Relaxed structures: TaNbCN

The amount of O in TaNbCN was varied, by putting it in place of one N atom in cells of 36 and 16 atoms. In each cell the atoms and the lattice relaxed.

O substituting for N in TaNbCN (P3m1), 11.1% O, relaxed in r2SCAN (VASP):
{"group": "R3m", "cell": {"a": 8.991, "c": 17.236}, "sites": [["C", "3a", 0, 0, 0.0545], ["C", "3a", 0, 0, 0.3883], ["C", "3a", 0, 0, 0.7222], ["C", "18c", 0.0005, 0.3334, 0.3885], ["N", "3a", 0, 0, 0.2228], ["N", "3a", 0, 0, 0.556], ["N", "18c", 0.0015, 0.3345, 0.5562], ["Nb", "9b", 0.2211, 0.4421, 0.4701], ["Nb", "9b", 0.222, 0.111, 0.4712], ["Nb", "9b", 0.2222, 0.4444, 0.8047], ["O", "3a", 0, 0, 0.8896], ["Ta", "9b", 0.2206, 0.4413, 0.6411], ["Ta", "9b", 0.2217, 0.1109, 0.6396], ["Ta", "9b", 0.2221, 0.1111, 0.3063]]}

O substituting for N in TaNbCN (P3m1), 11.1% O, relaxed in PBEsol (VASP):
{"group": "R3m", "cell": {"a": 8.929, "c": 17.144}, "sites": [["C", "3a", 0, 0, 0.0548], ["C", "3a", 0, 0, 0.3885], ["C", "3a", 0, 0, 0.7223], ["C", "18c", 0.0005, 0.3333, 0.3887], ["N", "3a", 0, 0, 0.2225], ["N", "3a", 0, 0, 0.5558], ["N", "18c", 0.0014, 0.3343, 0.5559], ["Nb", "9b", 0.2212, 0.4423, 0.4705], ["Nb", "9b", 0.222, 0.111, 0.4715], ["Nb", "9b", 0.2222, 0.4443, 0.8049], ["O", "3a", 0, 0, 0.8895], ["Ta", "9b", 0.2208, 0.4417, 0.6408], ["Ta", "9b", 0.2218, 0.1109, 0.6394], ["Ta", "9b", 0.2221, 0.1111, 0.306]]}

O substituting for N in TaNbCN (P3m1), 25% O, relaxed in r2SCAN (VASP):
{"group": "P3m1", "cell": {"a": 5.988, "c": 5.76}, "sites": [["C", "1b", "1/3", "2/3", 0.5022], ["C", "3d", 0.3359, 0.1679, 0.5011], ["N", "3d", 0.3332, 0.1666, 0.9982], ["Nb", "1a", 0, 0, 0.2524], ["Nb", "3d", 0.5018, 0.0036, 0.256], ["O", "1b", "1/3", "2/3", 0.9982], ["Ta", "1a", 0, 0, 0.7484], ["Ta", "3d", 0.5021, 0.0042, 0.7442]]}

O substituting for N in TaNbCN (P3m1), 25% O, relaxed in PBEsol (VASP):
{"group": "P3m1", "cell": {"a": 5.948, "c": 5.727}, "sites": [["C", "1a", 0, 0, 0.4986], ["C", "3d", 0.0026, 0.5013, 0.4994], ["N", "3d", 0.0001, 0.5, 0.001], ["Nb", "1c", "2/3", "1/3", 0.7483], ["Nb", "3d", 0.1683, 0.3366, 0.7452], ["O", "1a", 0, 0, 0.0015], ["Ta", "1c", "2/3", "1/3", 0.2508], ["Ta", "3d", 0.1685, 0.337, 0.2547]]}
